Relaxed structures: Cd6S5Se

One point defect at a time was put into Cd6S5Se: S vacancy (site 1 of 5); Cd vacancy (site 6 of 6); Li interstitial. The perfect cell has 36 atoms. Its lattice was held, and the atoms relaxed.

A neutral S vacancy (site 1 of 5) in Cd6S5Se (P3m1), 36-atom cell, relaxed in PBEsol (GPAW):
{"group": "P31m", "cell": {"a": 7.182, "c": 20.273}, "sites": [["Cd", "1a", 0, 0, 0.2002], ["Cd", "1a", 0, 0, 0.4965], ["Cd", "1a", 0, 0, 0.835], ["Cd", "2b", "1/3", "2/3", 0.1656], ["Cd", "2b", "1/3", "2/3", 0.4834], ["Cd", "2b", "1/3", "2/3", 0.8414], ["Cd", "3c", 0, 0.6589, 0.671], ["Cd", "3c", 0, 0.6739, 0.0081], ["Cd", "3c", 0, 0.7037, 0.3193], ["S", "1a", 0, 0, 0.9609], ["S", "2b", "1/3", "2/3", 0.2911], ["S", "2b", "1/3", "2/3", 0.9675], ["S", "3c", 0, 0.6628, 0.7965], ["S", "3c", 0, 0.6768, 0.4455], ["S", "3c", 0, 0.6838, 0.1341], ["Se", "1a", 0, 0, 0.6255], ["Se", "2b", "1/3", "2/3", 0.6162]]}

A neutral Cd vacancy (site 6 of 6) in Cd6S5Se (P3m1), 36-atom cell, relaxed in PBEsol (GPAW):
{"group": "P31m", "cell": {"a": 7.182, "c": 20.273}, "sites": [["Cd", "1a", 0, 0, 0.33], ["Cd", "1a", 0, 0, 0.9998], ["Cd", "2b", "1/3", "2/3", 0.3336], ["Cd", "2b", "1/3", "2/3", 0.6696], ["Cd", "2b", "1/3", "2/3", 0.9986], ["Cd", "3c", 0, 0.3204, 0.8323], ["Cd", "3c", 0, 0.3298, 0.5006], ["Cd", "3c", 0, 0.3344, 0.1656], ["S", "1a", 0, 0, 0.1256], ["S", "1a", 0, 0, 0.4546], ["S", "1a", 0, 0, 0.786], ["S", "2b", "1/3", "2/3", 0.1244], ["S", "2b", "1/3", "2/3", 0.4589], ["S", "2b", "1/3", "2/3", 0.7946], ["S", "3c", 0, 0.3327, 0.9586], ["S", "3c", 0, 0.3352, 0.291], ["Se", "3c", 0, 0.2958, 0.6296]]}

A neutral Li interstitial in Cd6S5Se (P3m1), 36-atom cell, relaxed in PBEsol (GPAW):
{"group": "P31m", "cell": {"a": 7.182, "c": 20.273}, "sites": [["Cd", "3c", 0, 0.3302, 0.3275], ["Cd", "3c", 0, 0.3333, 0.0023], ["Cd", "3c", 0, 0.3372, 0.6761], ["Cd", "3c", 0, 0.6382, 0.4897], ["Cd", "3c", 0, 0.666, 0.1651], ["Cd", "3c", 0, 0.6673, 0.839], ["Li", "1a", 0, 0, 0.5607], ["S", "3c", 0, 0.3116, 0.4541], ["S", "3c", 0, 0.3328, 0.1267], ["S", "3c", 0, 0.3342, 0.7982], ["S", "3c", 0, 0.664, 0.2904], ["S", "3c", 0, 0.6667, 0.9627], ["Se", "3c", 0, 0.6706, 0.6218]]}
